Relaxed structures: TaNbN2

The Nb and Ta atoms of TaNbN2 were arranged in different patterns on the sites that they share. All patterns used one cell of 16 atoms with 8 of these sites, and the atoms and the lattice relaxed.

TaNbN2 (Cm), relaxed in PBE (VASP):
{"group": "Cm", "cell": {"a": 10.24, "b": 5.912, "c": 7.723, "beta": 131.53}, "sites": [["N", "2a", 0.2071, 0.5, 0.7475], ["N", "2a", 0.2077, 0, 0.7487], ["N", "2a", 0.4575, 0, 0.2503], ["N", "2a", 0.4595, 0.5, 0.2503], ["N", "4b", 0.2079, 0.2469, 0.2492], ["N", "4b", 0.4579, 0.2501, 0.7491], ["Nb", "2a", 0.1672, 0.5, 0.0002], ["Nb", "2a", 0.4157, 0.5, 0.4981], ["Nb", "4b", 0.4161, 0.2507, 0.9992], ["Ta", "2a", 0.1657, 0, 0.9982], ["Ta", "2a", 0.4164, 0, 0.5003], ["Ta", "4b", 0.1665, 0.2493, 0.4992]]}
